Relaxed structures: Cd2ZnSeSTe

In Cd2ZnSeSTe, one S atom in 4 (next to 2 Cd and 2 Zn) was replaced by N, Cl or Sb. All runs used one cell of 24 atoms, in which the atoms and the lattice relaxed.

Cd2ZnSeSTe (Pmm2), relaxed in PBE (VASP):
{"group": "Pmm2", "cell": {"a": 4.288, "b": 4.337, "c": 18.344}, "sites": [["Cd", "1a", 0, 0, 0.327], ["Cd", "1a", 0, 0, 0.6535], ["Cd", "1d", 0.5, 0.5, 0.1699], ["Cd", "1d", 0.5, 0.5, 0.8266], ["S", "1b", 0, 0.5, 0.2492], ["S", "1b", 0, 0.5, 0.5756], ["Se", "1c", 0.5, 0, 0.0838], ["Se", "1c", 0.5, 0, 0.7409], ["Te", "1b", 0, 0.5, 0.9267], ["Te", "1c", 0.5, 0, 0.4267], ["Zn", "1a", 0, 0, 0.0102], ["Zn", "1d", 0.5, 0.5, 0.5099]]}

N substituting for S (next to 2 Cd and 2 Zn) in Cd2ZnSeSTe (Pmm2), 1 in 4, spin-polarized, relaxed in PBE (VASP):
24
Lattice="0 4.0608 4.2952 0 4.0608 -4.2952 -18.7306 -4.0608 0" pbc="T T T"
Te -17.284 0 -2.148
N -10.803 0 -2.148
Zn -9.841 1.735 -2.148
Cd -3.179 2.007 -2.148
Cd -15.286 2.083 -2.148
S -4.717 4.061 -2.148
Cd -11.976 0 -0.247
Se -13.778 -2.03 0
Cd -6.191 0 0.034
Zn -0.138 0 0.025
Se -13.778 2.03 0
Te -8.168 2.03 0
Se -1.582 2.03 0
Cd -6.191 4.061 -0.034
Zn -0.138 4.061 -0.025
Te -8.168 6.091 0
Se -1.582 6.091 0
Cd -11.976 4.061 0.247
Te -17.349 0 2.148
S -10.83 0 2.148
Cd -15.286 1.978 2.148
Cd -3.179 2.054 2.148
Zn -9.841 2.326 2.148
S -4.774 4.061 2.148

Cl substituting for S (next to 2 Cd and 2 Zn) in Cd2ZnSeSTe (Pmm2), 1 in 4, relaxed in PBE (VASP):
24
Lattice="0.0141 4.4137 4.3664 0.0141 4.4137 -4.3664 -18.3979 -4.4728 0" pbc="T T T"
Cl -10.683 -0.317 -2.168
Te -17.107 -0.089 -2.168
Cd -15.344 2.106 -2.168
Cd -3.1 2.235 -2.168
Zn -8.986 2.814 -2.168
S -4.562 4.414 -2.168
Cd -12.223 4.319 -0.121
Se -13.717 -2.296 0.035
Cd -5.91 -0.015 -0.028
Zn -0.252 -0.019 0.001
Se -13.703 2.117 -0.005
Te -7.756 2.203 0.042
Se -1.536 2.193 0.018
Zn -0.238 4.395 0.029
Te -7.742 6.617 -0.012
Se -1.522 6.607 0.012
Cd -5.896 4.399 0.058
Cd -12.237 -0.095 0.151
Te -17.075 -0.065 2.198
S -10.594 0.078 2.198
Cd -15.299 2.145 2.198
Zn -9.313 2.089 2.198
Cd -3.108 2.177 2.198
S -4.489 4.419 2.198

Sb substituting for S (next to 2 Cd and 2 Zn) in Cd2ZnSeSTe (Pmm2), 1 in 4, spin-polarized, relaxed in PBE (VASP):
24
Lattice="0 4.3298 4.3507 0 4.3298 -4.3507 -18.6159 -4.3298 0" pbc="T T T"
Te -17.343 0 -2.175
Sb -10.659 0 -2.175
Cd -15.489 2.128 -2.175
Cd -3.129 2.191 -2.175
Zn -9.404 2.327 -2.175
S -4.601 4.33 -2.175
Cd -12.3 4.33 -0.091
Se -13.917 -2.165 0
Cd -5.987 0 -0.039
Zn -0.225 0 -0.022
Se -13.917 2.165 0
Te -7.821 2.165 0
Se -1.558 2.165 0
Cd -5.987 4.33 0.039
Zn -0.225 4.33 0.022
Te -7.821 6.495 0
Se -1.558 6.495 0
Cd -12.3 0 0.091
Te -17.281 0 2.175
S -10.703 0 2.175
Zn -9.404 2.003 2.175
Cd -3.129 2.139 2.175
Cd -15.489 2.202 2.175
S -4.528 4.33 2.175
